Relaxed structures: TiMn2Pt

One point defect at a time was put into TiMn2Pt: Pt vacancy; H interstitial. The perfect cell has 32 atoms. Its lattice was held, and the atoms relaxed.

TiMn2Pt (P4/mmm), spin-polarized, relaxed in r2SCAN:
{"group": "P4/mmm", "cell": {"a": 3.861, "c": 3.959}, "sites": [["Mn", "2e", 0, 0.5, 0.5], ["Pt", "1c", 0.5, 0.5, 0], ["Ti", "1a", 0, 0, 0]]}

TiMn2Pt (P4/mmm), spin-polarized, relaxed in PBEsol:
{"group": "P4/mmm", "cell": {"a": 3.741, "c": 3.807}, "sites": [["Mn", "2e", 0, 0.5, 0.5], ["Pt", "1c", 0.5, 0.5, 0], ["Ti", "1a", 0, 0, 0]]}

A neutral Pt vacancy in TiMn2Pt (P4/mmm), 32-atom cell, spin-polarized, relaxed in r2SCAN:
{"group": "I-4m2", "cell": {"a": 7.721, "c": 15.836}, "sites": [["Mn", "8i", 0, 0.2478, 0.6246], ["Mn", "8i", 0, 0.249, 0.3748], ["Mn", "8i", 0, 0.2523, 0.1255], ["Mn", "8i", 0, 0.2531, 0.8737], ["Pt", "2b", 0, 0, 0.5], ["Pt", "2c", 0, 0.5, 0.25], ["Pt", "2d", 0, 0.5, 0.75], ["Pt", "4e", 0, 0, 0.2479], ["Pt", "4f", 0, 0.5, 0.0002], ["Ti", "8g", 0.2492, 0.2492, 0], ["Ti", "8h", 0.2498, 0.2502, 0.25]]}

A neutral Pt vacancy in TiMn2Pt (P4/mmm), 32-atom cell, spin-polarized, relaxed in PBEsol:
{"group": "I4/mmm", "cell": {"a": 7.482, "c": 15.229}, "sites": [["Mn", "16n", 0, 0.2441, 0.1268], ["Mn", "16n", 0, 0.2513, 0.3781], ["Pt", "2b", 0, 0, 0.5], ["Pt", "4c", 0, 0.5, 0], ["Pt", "4d", 0, 0.5, 0.25], ["Pt", "4e", 0, 0, 0.2527], ["Ti", "8f", 0.25, 0.25, 0.25], ["Ti", "8h", 0.2295, 0.2295, 0]]}

A neutral H interstitial in TiMn2Pt (P4/mmm), 32-atom cell, spin-polarized, relaxed in r2SCAN:
{"group": "Immm", "cell": {"a": 7.721, "b": 7.721, "c": 15.836}, "sites": [["H", "2d", 0, 0.5, 0], ["Mn", "4e", 0.2488, 0.5, 0.5], ["Mn", "4f", 0.2417, 0, 0.5], ["Mn", "4g", 0, 0.2513, 0], ["Mn", "4h", 0, 0.252, 0.5], ["Mn", "8l", 0, 0.249, 0.2492], ["Mn", "8m", 0.2496, 0, 0.2496], ["Pt", "16o", 0.2491, 0.2506, 0.3749], ["Ti", "4i", 0, 0, 0.1208], ["Ti", "4i", 0, 0, 0.3742], ["Ti", "4j", 0, 0.5, 0.1245], ["Ti", "4j", 0, 0.5, 0.3741]]}

A neutral H interstitial in TiMn2Pt (P4/mmm), 32-atom cell, spin-polarized, relaxed in PBEsol:
{"group": "Immm", "cell": {"a": 7.482, "b": 7.482, "c": 15.229}, "sites": [["H", "2d", 0, 0.5, 0], ["Mn", "4e", 0.2483, 0, 0], ["Mn", "4f", 0.2447, 0, 0.5], ["Mn", "4g", 0, 0.2446, 0], ["Mn", "4h", 0, 0.2487, 0.5], ["Mn", "8l", 0, 0.2502, 0.2501], ["Mn", "8m", 0.2498, 0.5, 0.25], ["Pt", "16o", 0.2496, 0.2504, 0.3756], ["Ti", "4i", 0, 0, 0.1362], ["Ti", "4i", 0, 0, 0.364], ["Ti", "4j", 0, 0.5, 0.1365], ["Ti", "4j", 0, 0.5, 0.3645]]}
